Relaxed structures: GeSb2Se4

One point defect at a time was put into a sheet of GeSb2Se4: Ge-on-Se antisite (site 4 of 4); Ge-on-Sb antisite (site 2 of 2). The perfect cell has 28 atoms. Its lattice was held, and the atoms relaxed.

A neutral Ge-on-Se antisite (site 4 of 4) in a sheet of GeSb2Se4, 28-atom cell, relaxed in rev-vdW-DF2 (VASP):
28
Lattice="7.9759 0 0 -3.988 6.9073 0 0 0 23.4133" pbc="T T F"
Se 0 0 6.49
Se -1.987 3.458 6.472
Se 1.987 3.458 6.472
Se 0 6.899 6.472
Ge 3.988 2.302 7.727
Ge 0 2.304 7.786
Ge -1.993 5.755 7.786
Ge 1.993 5.755 7.786
Se 1.996 1.152 9.855
Se 5.98 1.152 9.855
Se 0 4.605 9.871
Se 3.988 4.603 9.855
Sb 0 0 11.376
Sb 3.988 0.009 11.594
Sb 2.002 3.449 11.594
Sb 5.974 3.449 11.594
Se 3.988 2.302 13.336
Se 0 2.295 13.38
Se -2 5.76 13.38
Se 2 5.76 13.38
Sb 0 4.605 15.193
Sb 1.916 1.106 15.511
Sb 6.06 1.106 15.511
Sb 3.988 4.694 15.511
Se -1.98 3.462 16.908
Se 1.98 3.462 16.908
Se 0 6.891 16.908
Ge 0 0 17.179

A neutral Ge-on-Sb antisite (site 2 of 2) in a sheet of GeSb2Se4, 28-atom cell, spin-polarized, relaxed in rev-vdW-DF2 (VASP):
28
Lattice="7.9759 0 0 -3.988 6.9073 0 0 0 23.4133" pbc="T T F"
Se 0.001 0 6.474
Se 3.987 0 6.474
Se -1.994 3.454 6.451
Se 1.994 3.453 6.474
Ge -0.004 2.305 7.75
Ge 3.992 2.305 7.75
Ge -1.994 5.751 7.75
Ge 1.994 5.756 7.792
Se 1.994 1.151 9.896
Se 5.982 1.159 9.925
Se -0.007 4.601 9.925
Se 3.995 4.601 9.925
Sb 1.994 3.459 11.533
Sb 0.005 6.905 11.533
Sb 3.983 6.905 11.533
Sb -1.994 3.454 11.715
Se 0.021 2.29 13.415
Se 3.967 2.29 13.415
Se -1.994 5.781 13.415
Se 1.994 5.756 13.421
Sb 5.982 1.145 15.374
Ge 1.994 1.151 15.403
Sb 0.006 4.608 15.374
Sb 3.982 4.608 15.374
Se 0.046 0.027 16.884
Se 3.942 0.027 16.884
Se 1.994 3.401 16.884
Se -1.994 3.454 16.951
